Relaxed structures: Li2RhPtGa4

The amount of Pd in strained Li2RhPtGa4 was varied, by putting it in place of one Rh atom in cells of 56 and 32 atoms. In each cell the atoms and the lattice normal to the strained plane relaxed.

Pd substituting for Rh in Li2RhPtGa4 (R-3m), under +2% of biaxial strain in the (0001) plane ({111} on the underlying cubic axes), 14.3% Pd, relaxed in PBE:
{"group": "R-3", "cell": {"a": 11.714, "c": 21.073}, "sites": [["Ga", "6c", 0, 0, 0.1251], ["Ga", "6c", 0, 0, 0.3726], ["Ga", "18f", 0.0464, 0.2371, 0.7898], ["Ga", "18f", 0.0482, 0.2379, 0.2944], ["Ga", "18f", 0.0485, 0.2428, 0.0398], ["Ga", "18f", 0.0486, 0.2388, 0.5432], ["Li", "6c", 0, 0, 0.2503], ["Li", "18f", 0.0484, 0.2389, 0.9159], ["Li", "18f", 0.0501, 0.2372, 0.4178], ["Pd", "3a", 0, 0, 0], ["Pt", "3b", 0, 0, 0.5], ["Pt", "18f", 0.0461, 0.2376, 0.1668], ["Rh", "18f", 0.0484, 0.2388, 0.6664]]}

Pd substituting for Rh in Li2RhPtGa4 (R-3m), under +2% of biaxial strain in the (0001) plane ({111} on the underlying cubic axes), 25% Pd, relaxed in PBE:
{"group": "R-3m", "cell": {"a": 8.855, "c": 21.088}, "sites": [["Ga", "6c", 0, 0, 0.1248], ["Ga", "6c", 0, 0, 0.3727], ["Ga", "18h", 0.0001, 0.5, 0.1231], ["Ga", "18h", 0.0062, 0.5031, 0.3733], ["Li", "6c", 0, 0, 0.2491], ["Li", "18h", 0.0003, 0.5001, 0.7507], ["Pd", "3a", 0, 0, 0], ["Pt", "3b", 0, 0, 0.5], ["Pt", "9d", 0, 0.5, 0.5], ["Rh", "9e", 0, 0.5, 0]]}
